Tetragonal BaIn4Ge2Si from first principles

This crystal was built from BaMg4Ge2Si (P4/mmm) by replacing Mg by In.

Structure relaxed by PBEsol in a DFT program. Also run on that structure: the hybrid HSE06. Relaxed separately: the machine-learned potential SevenNet-l3i5 and r2SCAN.

Computing times, on virtual CPUs of a shared Intel Xeon server
Method | k-points | One run
PBEsol | 8×8×4 | 66 s on 1 CPU
r2SCAN | 8×8×4 | 2 min on 1 CPU
HSE06 | 7×7×3 | 69 s on 4 CPUs
HSE03 | 7×7×3 | 70 s on 4 CPUs
SevenNet-l3i5 | n/a | 1 s on 1 CPU
One run is the wall time to compute the 8-atom cell from scratch, at fixed geometry with those k-points, plus any analysis of its bands, orbitals and charges, which differs between methods.

PBEsol: This metal's shear constants change too much with the k-mesh or smearing to give. HSE06 tends to make a metal's bands too wide and its moments too large, so a GGA is often nearer to measurement. The density of states is a broadened average over interpolated bands, and can be 20% or more from the value at the Fermi level itself.

The crystal is tetragonal, P4/mmm (No. 123), with a = 4.897 Å, c = 8.582 Å. Its sites are In 4i (0, 1/2, 0.325); Si 1b (0, 0, 1/2); Ge 2h (1/2, 1/2, 0.151); Ba 1a (0, 0, 0).

Property | Method and value
Formation energy (eV/atom) | PBEsol gives −0.111, SevenNet-l3i5 gives −0.096, r2SCAN gives −0.118
Volume per atom (Å³) | PBEsol gives 25.73, SevenNet-l3i5 gives 27.07, r2SCAN gives 26.39
Density of states at E_F (states/eV per atom) | PBEsol gives 0.44, HSE06 gives 0.35, r2SCAN gives 0.36
Highest phonon at Γ (cm⁻¹) | PBEsol gives 221, SevenNet-l3i5 gives 160

It has no band gap in PBEsol. It has none in HSE06 or HSE03 either.

At 0 K, SevenNet-l3i5 finds a vibration that is very soft or unstable.